Monoclinic Y2TaNO8 from first principles

Y2TaNO8 was built from La2TaPO8 (Cm; itself made from LaTaO4 by substitution) by replacing La by Ce, then replacing Ce by Y, then replacing P by N.

How was it computed?
We optimised the atoms and lattice with plane-wave PBE, keeping the symmetry. We then ran the hybrid HSEsol on the result. For comparison we relaxed it with the machine-learned potential MACE-MPA-0.

Computing times, on virtual CPUs of a shared Intel Xeon (Granite Rapids) server
Method | k-points | One run
PBE | 7×7×5 | 2.9 min on 1 CPU
r2SCAN | 7×7×5 | 2.5 min on 1 CPU
HSEsol | 4×4×3 | 8.2 min on 1 CPU
MACE-MPA-0 | n/a | under 1 s on 1 CPU
One run is the wall time to compute the 12-atom cell from scratch, at fixed geometry with those k-points, plus any analysis of its bands, orbitals and charges, which differs between methods.

A machine-learned potential finds that this structure, once disturbed, distorts and gains at least 204 meV per atom.

Where are the atoms?
The crystal is monoclinic (Cm). Its primitive cell in extended XYZ format, in Å:
12
Lattice="7.4881 -1.7801 -0.1086 7.4881 1.7801 -0.1086 -0.06 0 5.7515" pbc="T T T"
O 1.31 0 4.675
O 12.949 0 1.247
O 7.323 0 0.547
O 7.068 0 3.489
O 4.248 0 2.83
O 10.575 0 5.08
O 5.27 0 5.362
O 9.617 0 2.055
N 6.142 0 0.587
Y 3.189 0 0.876
Y 12.846 0 3.425
Ta 8.951 0 3.8

Ta has 5 O at 1.87 to 2.07 Å; N has 4 O at 1.18 to 2.06 Å.

What does the calculation predict?
Property | PBE | HSEsol | MACE-MPA-0
Band gap (eV) | 0.42 | 0.76 | n/a
Formation energy (eV/atom) | −2.129 | n/a | −2.302
Volume per atom (Å³) | 12.78 | n/a | 12.85
Harmonic-mean electron mass (m_e) | 1.718 | n/a | n/a

In PBE the gap is indirect; the valence edge is mainly O p; the conduction edge is mainly O p.

What is known of its stability?
At 0 K, MACE-MPA-0 finds it unstable, with imaginary vibration at the zone centre (down to 302i cm⁻¹).